Relaxed structures: CaScTiPt2

In CaScTiPt2, every Sc atom was replaced by Y, Zr or Hf. Each began in the structure of CaScTiPt2, and the atoms and the lattice relaxed within its symmetry.

CaScTiPt2 (I-4m2), relaxed in SCAN+rVV10 (VASP):
{"group": "I-4m2", "cell": {"a": 4.381, "c": 10.781}, "sites": [["Ca", "2a", 0, 0, 0], ["Pt", "4e", 0, 0, 0.3811], ["Sc", "2c", 0, 0.5, 0.25], ["Ti", "2d", 0, 0.5, 0.75]]}

CaScTiPt2 (I-4m2), relaxed in vdW-DF (SIESTA):
{"group": "I-4m2", "cell": {"a": 4.446, "c": 11.19}, "sites": [["Ca", "2a", 0, 0, 0], ["Pt", "4e", 0, 0, 0.3792], ["Sc", "2c", 0, 0.5, 0.25], ["Ti", "2d", 0, 0.5, 0.75]]}

CaYTiPt2 (I-4m2), relaxed in PBEsol (our DFT code):
{"group": "I-4m2", "cell": {"a": 4.523, "c": 10.963}, "sites": [["Ca", "2a", 0, 0, 0], ["Pt", "4e", 0, 0, 0.3815], ["Ti", "2d", 0, 0.5, 0.75], ["Y", "2c", 0, 0.5, 0.25]]}

CaYTiPt2 (I-4m2), relaxed in SCAN+rVV10 (VASP):
{"group": "I-4m2", "cell": {"a": 4.528, "c": 10.913}, "sites": [["Ca", "2a", 0, 0, 0], ["Pt", "4e", 0, 0, 0.3829], ["Ti", "2d", 0, 0.5, 0.75], ["Y", "2c", 0, 0.5, 0.25]]}

CaYTiPt2 (I-4m2), relaxed in r2SCAN+SOC (our DFT code):
{"group": "I-4m2", "cell": {"a": 4.556, "c": 11.02}, "sites": [["Ca", "2a", 0, 0, 0], ["Pt", "4e", 0, 0, 0.3822], ["Ti", "2d", 0, 0.5, 0.75], ["Y", "2c", 0, 0.5, 0.25]]}

CaYTiPt2 (I-4m2), relaxed in HSE06 (our DFT code):
{"group": "I-4m2", "cell": {"a": 4.574, "c": 10.963}, "sites": [["Ca", "2a", 0, 0, 0], ["Pt", "4e", 0, 0, 0.3811], ["Ti", "2d", 0, 0.5, 0.75], ["Y", "2c", 0, 0.5, 0.25]]}

CaZrTiPt2 (I-4m2), relaxed in PBEsol (our DFT code):
{"group": "I-4m2", "cell": {"a": 4.48, "c": 10.559}, "sites": [["Ca", "2a", 0, 0, 0], ["Pt", "4e", 0, 0, 0.3767], ["Ti", "2d", 0, 0.5, 0.75], ["Zr", "2c", 0, 0.5, 0.25]]}

CaZrTiPt2 (I-4m2), relaxed in SCAN+rVV10 (VASP):
{"group": "I-4m2", "cell": {"a": 4.476, "c": 10.526}, "sites": [["Ca", "2a", 0, 0, 0], ["Pt", "4e", 0, 0, 0.3781], ["Ti", "2d", 0, 0.5, 0.75], ["Zr", "2c", 0, 0.5, 0.25]]}

CaZrTiPt2 (I-4m2), relaxed in r2SCAN+SOC (our DFT code):
{"group": "I-4m2", "cell": {"a": 4.504, "c": 10.633}, "sites": [["Ca", "2a", 0, 0, 0], ["Pt", "4e", 0, 0, 0.3774], ["Ti", "2d", 0, 0.5, 0.75], ["Zr", "2c", 0, 0.5, 0.25]]}

CaZrTiPt2 (I-4m2), relaxed in HSE06 (our DFT code):
{"group": "I-4m2", "cell": {"a": 4.499, "c": 10.649}, "sites": [["Ca", "2a", 0, 0, 0], ["Pt", "4e", 0, 0, 0.377], ["Ti", "2d", 0, 0.5, 0.75], ["Zr", "2c", 0, 0.5, 0.25]]}

CaHfTiPt2 (I-4m2), relaxed in PBEsol (our DFT code):
{"group": "I-4m2", "cell": {"a": 4.448, "c": 10.62}, "sites": [["Ca", "2a", 0, 0, 0], ["Hf", "2c", 0, 0.5, 0.25], ["Pt", "4e", 0, 0, 0.3771], ["Ti", "2d", 0, 0.5, 0.75]]}

CaHfTiPt2 (I-4m2), relaxed in SCAN+rVV10 (VASP):
{"group": "I-4m2", "cell": {"a": 4.431, "c": 10.545}, "sites": [["Ca", "2a", 0, 0, 0], ["Hf", "2c", 0, 0.5, 0.25], ["Pt", "4e", 0, 0, 0.3777], ["Ti", "2d", 0, 0.5, 0.75]]}

CaHfTiPt2 (I-4m2), relaxed in r2SCAN+SOC (our DFT code):
{"group": "I-4m2", "cell": {"a": 4.467, "c": 10.689}, "sites": [["Ca", "2a", 0, 0, 0], ["Hf", "2c", 0, 0.5, 0.25], ["Pt", "4e", 0, 0, 0.3777], ["Ti", "2d", 0, 0.5, 0.75]]}

CaHfTiPt2 (I-4m2), relaxed in HSE06 (our DFT code):
{"group": "I-4m2", "cell": {"a": 4.47, "c": 10.722}, "sites": [["Ca", "2a", 0, 0, 0], ["Hf", "2c", 0, 0.5, 0.25], ["Pt", "4e", 0, 0, 0.3772], ["Ti", "2d", 0, 0.5, 0.75]]}

CaHfTiPt2 (I-4m2), relaxed in vdW-DF (SIESTA):
{"group": "I-4m2", "cell": {"a": 4.516, "c": 10.978}, "sites": [["Ca", "2a", 0, 0, 0], ["Hf", "2c", 0, 0.5, 0.25], ["Pt", "4e", 0, 0, 0.3766], ["Ti", "2d", 0, 0.5, 0.75]]}

CaYTiPt2 (I-4m2), held on the lattice of CaScTiPt2, relaxed in r2SCAN (our DFT code):
{"group": "I-4m2", "cell": {"a": 4.406, "c": 10.921}, "sites": [["Ca", "2a", 0, 0, 0], ["Pt", "4e", 0, 0, 0.3837], ["Ti", "2d", 0, 0.5, 0.75], ["Y", "2c", 0, 0.5, 0.25]]}

CaYTiPt2 (I-4m2), held on the lattice of CaScTiPt2, relaxed in PBEsol (our DFT code):
{"group": "I-4m2", "cell": {"a": 4.373, "c": 10.845}, "sites": [["Ca", "2a", 0, 0, 0], ["Pt", "4e", 0, 0, 0.3834], ["Ti", "2d", 0, 0.5, 0.75], ["Y", "2c", 0, 0.5, 0.25]]}

CaYTiPt2 (I-4m2), held on the lattice of CaScTiPt2, relaxed in SCAN+rVV10 (VASP):
{"group": "I-4m2", "cell": {"a": 4.381, "c": 10.781}, "sites": [["Ca", "2a", 0, 0, 0], ["Pt", "4e", 0, 0, 0.3845], ["Ti", "2d", 0, 0.5, 0.75], ["Y", "2c", 0, 0.5, 0.25]]}

CaYTiPt2 (I-4m2), held on the lattice of CaScTiPt2, relaxed in r2SCAN+SOC (our DFT code):
{"group": "I-4m2", "cell": {"a": 4.398, "c": 10.913}, "sites": [["Ca", "2a", 0, 0, 0], ["Pt", "4e", 0, 0, 0.3841], ["Ti", "2d", 0, 0.5, 0.75], ["Y", "2c", 0, 0.5, 0.25]]}

CaYTiPt2 (I-4m2), held on the lattice of CaScTiPt2, relaxed in HSE06 (our DFT code):
{"group": "I-4m2", "cell": {"a": 4.411, "c": 10.906}, "sites": [["Ca", "2a", 0, 0, 0], ["Pt", "4e", 0, 0, 0.3834], ["Ti", "2d", 0, 0.5, 0.75], ["Y", "2c", 0, 0.5, 0.25]]}
